Relaxed structures: Ca2GaSi

Films of Ca2GaSi were cut with (010) or (110) faces. Each has the bulk's composition, and bare surfaces. Indices refer to the conventional cell of the ordered crystal (Amm2). The in-plane lattice was held at the bulk's, and all atoms relaxed.

Ca2GaSi (Amm2), relaxed in PBEsol (GPAW):
{"group": "Amm2", "cell": {"a": 4.073, "b": 4.39, "c": 10.958}, "sites": [["Ca", "2a", 0, 0, 0.0002], ["Ca", "2b", 0.5, 0, 0.7186], ["Ga", "2a", 0, 0, 0.2922], ["Si", "2b", 0.5, 0, 0.4302]]}

The (010) surface of Ca2GaSi (Amm2), 13.2 Å film, relaxed in r2SCAN (VASP):
24
Lattice="11.0279 0 0 0 4.0855 0 0 0 23.9668" pbc="T T F"
Ca 2.186 2.043 6.421
Ca 5.667 0 6.459
Ga 8.882 0 6.5
Si 10.19 2.043 6.612
Ga 3.229 0 8.456
Si 4.728 2.043 8.505
Ca 7.93 2.043 8.698
Ca 0.012 0 8.759
Ca 5.49 0 10.794
Ca 2.44 2.043 10.811
Ga 8.746 0 10.928
Si 10.232 2.043 10.982
Ga 3.232 0 13.039
Si 4.718 2.043 12.985
Ca 11.004 0 13.173
Ca 7.954 2.043 13.156
Ca 5.526 0 15.208
Ca 2.416 2.043 15.269
Ga 8.743 0 15.511
Si 10.242 2.043 15.462
Si 4.676 2.043 17.354
Ca 0.153 0 17.508
Ga 3.368 0 17.467
Ca 7.7 2.043 17.545

The (010) surface of Ca2GaSi (Amm2), 13.2 Å film, relaxed in PBEsol (GPAW):
24
Lattice="10.9579 0 0 0 4.0733 0 0 0 23.9668" pbc="T T F"
Ca 5.628 0 6.532
Ga 8.804 0 6.548
Ca 2.18 2.037 6.493
Si 10.153 2.037 6.69
Ga 3.19 0 8.506
Si 4.714 2.037 8.545
Ca 7.881 2.037 8.721
Ca 0.012 0 8.794
Ca 5.458 0 10.805
Ca 2.416 2.037 10.826
Ga 8.669 0 10.938
Si 10.185 2.037 10.997
Ga 3.191 0 13.029
Si 4.706 2.037 12.969
Ca 7.895 2.037 13.141
Ca 10.937 0 13.162
Ca 5.491 0 15.173
Ca 2.402 2.037 15.245
Si 10.193 2.037 15.422
Ga 8.669 0 15.461
Si 4.674 2.037 17.277
Ca 0.149 0 17.435
Ga 3.325 0 17.418
Ca 7.659 2.037 17.474

The (110) surface of Ca2GaSi (Amm2), 8.9 Å film, relaxed in r2SCAN (VASP):
24
Lattice="11.0279 0 0 0 6.0374 0 0 0 20.4425" pbc="T T F"
Ca 7.875 1.326 6.494
Ca 5.492 4.341 6.46
Si 4.766 1.306 6.57
Ga 8.709 4.352 6.607
Ga 3.288 2.665 7.932
Ca 2.445 5.757 7.88
Si 10.188 5.768 7.892
Ca 0.002 2.744 8.003
Si 4.729 4.153 9.449
Ca 5.565 1.113 9.525
Ga 8.769 1.177 9.489
Ca 7.904 4.149 9.551
Ca 2.39 2.564 10.892
Ca 0.051 5.6 10.917
Si 10.243 2.56 10.993
Ga 3.255 5.536 10.954
Ca 5.516 3.969 12.439
Ga 8.802 4.048 12.511
Si 4.674 0.945 12.55
Ca 7.959 0.956 12.562
Ga 3.195 2.361 13.835
Ca 2.361 5.387 13.949
Si 10.28 5.407 13.872
Ca 11.006 2.372 13.983

The (110) surface of Ca2GaSi (Amm2), 8.9 Å film, relaxed in PBEsol (GPAW):
24
Lattice="10.9579 0 0 0 5.9885 0 0 0 20.4425" pbc="T T F"
Ca 7.819 1.263 6.522
Ca 5.461 4.255 6.501
Si 4.756 1.237 6.605
Ga 8.643 4.255 6.623
Ga 3.242 2.62 7.949
Ca 2.427 5.679 7.898
Si 10.147 5.703 7.902
Ca 0.008 2.7 8.025
Ca 5.531 1.098 9.54
Ga 8.7 1.159 9.485
Si 4.711 4.106 9.454
Ca 7.845 4.111 9.55
Ca 2.366 2.547 10.892
Ca 0.052 5.561 10.902
Si 10.19 2.552 10.988
Ga 3.221 5.5 10.957
Ca 5.487 3.959 12.418
Si 4.668 0.956 12.541
Ca 7.906 0.98 12.545
Ga 8.721 4.039 12.493
Ga 3.164 2.404 13.819
Si 10.235 5.422 13.838
Ca 10.94 2.403 13.942
Ca 2.34 5.396 13.921
